Relaxed structures: In2AlSb3

Films of In2AlSb3 with (100) faces were cut to different thicknesses. Each has the bulk's composition, and bare surfaces. Indices refer to the conventional cell of the ordered crystal (Pmmn). The in-plane lattice was held at the bulk's, and all atoms relaxed.

In2AlSb3 (Pmmn), relaxed in PBEsol (our DFT code):
{"group": "Pmmn", "origin": 2, "cell": {"a": 5.009, "b": 5.856, "c": 10.521}, "sites": [["Al", "2a", 0.25, 0.25, 0.4297], ["In", "2a", 0.25, 0.25, 0.1049], ["In", "2a", 0.25, 0.25, 0.7593], ["Sb", "2b", 0.25, 0.75, 0.0765], ["Sb", "2b", 0.25, 0.75, 0.4289], ["Sb", "2b", 0.25, 0.75, 0.7139]]}

In2AlSb3 (Pmmn), relaxed in SOGGA (VASP):
{"group": "Pmmn", "origin": 2, "cell": {"a": 5.121, "b": 5.762, "c": 10.178}, "sites": [["Al", "2a", 0.25, 0.25, 0.4382], ["In", "2a", 0.25, 0.25, 0.1199], ["In", "2a", 0.25, 0.25, 0.7747], ["Sb", "2b", 0.25, 0.75, 0.0641], ["Sb", "2b", 0.25, 0.75, 0.4197], ["Sb", "2b", 0.25, 0.75, 0.7115]]}

The (100) surface of In2AlSb3 (Pmmn), 5.0 Å film, relaxed in PBEsol (our DFT code):
12
Lattice="5.8556 0 0 0 10.5207 0 0 0 15.5048" pbc="T T F"
Sb 0 3.286 5.767
Sb 0 6.148 6.136
In 2.928 3.027 6.58
Sb 0 9.464 6.704
Al 2.928 6.053 7.054
In 2.928 9.072 7.261
In 0 1.448 8.244
Al 0 4.468 8.451
Sb 2.928 1.056 8.801
In 0 7.494 8.925
Sb 2.928 4.373 9.368
Sb 2.928 7.235 9.738

The (100) surface of In2AlSb3 (Pmmn), 5.0 Å film, relaxed in SOGGA (VASP):
12
Lattice="5.7622 0 0 0 10.1785 0 0 0 15.5048" pbc="T T F"
Sb 0 3.065 5.788
Sb 0 5.939 6.104
Sb 0 9.241 6.584
In 2.881 2.84 6.653
Al 2.881 5.837 7.052
In 2.881 8.786 7.167
In 0 1.392 8.338
Al 0 4.341 8.453
Sb 2.881 0.938 8.921
In 0 7.338 8.852
Sb 2.881 4.24 9.401
Sb 2.881 7.114 9.717

The (100) surface of In2AlSb3 (Pmmn), 7.5 Å film, relaxed in PBEsol (our DFT code):
18
Lattice="5.8556 0 0 0 10.5207 0 0 0 18.0096" pbc="T T F"
In 2.928 9.111 6.226
Sb 0 2.93 6.46
Sb 0 5.943 6.591
Al 2.928 6.238 6.579
Sb 0 9.923 6.635
In 2.928 2.437 6.843
Sb 2.928 0.313 9.005
In 0 1.276 9.005
Al 0 4.576 9.005
Sb 2.928 4.69 9.005
Sb 2.928 7.689 9.005
In 0 8.102 9.005
In 2.928 2.437 11.166
Sb 0 5.943 11.419
Al 2.928 6.238 11.43
Sb 0 9.923 11.375
Sb 0 2.93 11.549
In 2.928 9.111 11.784

The (100) surface of In2AlSb3 (Pmmn), 7.5 Å film, relaxed in SOGGA (VASP):
18
Lattice="5.7622 0 0 0 10.1785 0 0 0 18.0096" pbc="T T F"
In 2.881 8.8 6.221
Sb 0 2.868 6.457
Sb 0 5.883 6.579
Al 2.881 5.939 6.575
Sb 0 9.606 6.598
In 2.881 2.269 6.704
Sb 2.881 0.331 9.005
In 0 1.3 9.005
Sb 2.881 4.403 9.005
Al 0 4.501 9.005
Sb 2.881 7.407 9.005
In 0 7.89 9.005
In 2.881 2.269 11.305
Sb 0 5.883 11.431
Al 2.881 5.939 11.435
Sb 0 9.606 11.411
Sb 0 2.868 11.553
In 2.881 8.8 11.789

The (100) surface of In2AlSb3 (Pmmn), 10.0 Å film, relaxed in PBEsol (our DFT code):
24
Lattice="5.8556 0 0 0 10.5207 0 0 0 20.5144" pbc="T T F"
Sb 0 9.217 5.997
Sb 0 3.004 6.353
Sb 0 6.226 6.366
In 2.928 9.227 6.545
In 2.928 2.683 6.93
Al 2.928 6.365 7.122
In 0 0.727 8.222
Al 0 4.517 8.712
In 0 8.02 8.869
Sb 2.928 0.458 9.021
Sb 2.928 4.613 9.238
Sb 2.928 7.97 9.501
Sb 0 2.551 11.014
Sb 0 5.908 11.277
Sb 0 10.062 11.493
In 2.928 2.5 11.646
Al 2.928 6.004 11.803
In 2.928 9.794 12.292
Al 0 4.156 13.392
In 0 7.838 13.585
In 0 1.293 13.969
Sb 2.928 4.294 14.148
Sb 2.928 7.517 14.162
Sb 2.928 1.303 14.517

The (100) surface of In2AlSb3 (Pmmn), 10.0 Å film, relaxed in SOGGA (VASP):
24
Lattice="5.7622 0 0 0 10.1785 0 0 0 20.5144" pbc="T T F"
Sb 0 9.104 6.007
Sb 0 2.885 6.196
Sb 0 6.001 6.274
In 2.881 9.017 6.602
In 2.881 2.587 6.864
Al 2.881 6.102 7.048
In 0 0.829 8.298
Al 0 4.352 8.64
In 0 7.751 8.744
Sb 2.881 0.559 9.118
Sb 2.881 4.418 9.247
Sb 2.881 7.662 9.476
Sb 0 2.517 11.038
Sb 0 5.761 11.268
Sb 0 9.619 11.396
In 2.881 2.428 11.77
Al 2.881 5.827 11.874
In 2.881 9.35 12.216
Al 0 4.076 13.467
In 0 7.592 13.65
In 0 1.162 13.912
Sb 2.881 4.177 14.24
Sb 2.881 7.294 14.319
Sb 2.881 1.075 14.507

The (100) surface of In2AlSb3 (Pmmn), 12.5 Å film, relaxed in PBEsol (our DFT code):
30
Lattice="5.8556 0 0 0 10.5207 0 0 0 23.0192" pbc="T T F"
Sb 0 3.136 6.027
In 2.928 2.851 6.434
Sb 0 5.996 6.475
In 2.928 8.965 6.59
Sb 0 9.721 6.649
Al 2.928 6.066 6.876
Sb 2.928 0.765 8.597
In 0 1.496 8.588
Al 0 4.549 8.822
Sb 2.928 4.312 9.114
In 0 8.142 9.124
Sb 2.928 7.478 9.38
In 2.928 2.242 11.51
Sb 0 2.645 11.51
Sb 0 5.671 11.51
Al 2.928 5.734 11.51
In 2.928 9.764 11.51
Sb 0 9.921 11.51
Sb 2.928 7.478 13.64
Sb 2.928 4.312 13.905
In 0 8.142 13.895
Al 0 4.549 14.197
Sb 2.928 0.765 14.422
In 0 1.496 14.431
Al 2.928 6.066 16.143
In 2.928 8.965 16.429
Sb 0 9.721 16.37
Sb 0 5.996 16.545
In 2.928 2.851 16.586
Sb 0 3.136 16.992

The (100) surface of In2AlSb3 (Pmmn), 12.5 Å film, relaxed in SOGGA (VASP):
30
Lattice="5.7622 0 0 0 10.1785 0 0 0 23.0192" pbc="T T F"
Sb 0 2.936 6.002
Sb 0 5.839 6.308
In 2.881 8.664 6.31
In 2.881 2.654 6.528
Sb 0 9.538 6.476
Al 2.881 5.726 6.702
Sb 2.881 0.576 8.656
In 0 1.482 8.663
Al 0 4.55 8.76
In 0 7.965 8.953
Sb 2.881 7.244 9.107
Sb 2.881 4.196 9.16
In 2.881 2.024 11.51
Sb 0 2.701 11.51
Sb 0 5.697 11.51
Al 2.881 5.757 11.51
In 2.881 9.139 11.51
Sb 0 9.574 11.51
Sb 2.881 4.196 13.859
Sb 2.881 7.244 13.912
In 0 7.965 14.066
Al 0 4.55 14.26
Sb 2.881 0.576 14.363
In 0 1.482 14.356
Al 2.881 5.726 16.317
In 2.881 2.654 16.491
Sb 0 9.538 16.543
Sb 0 5.839 16.711
In 2.881 8.664 16.709
Sb 0 2.936 17.017
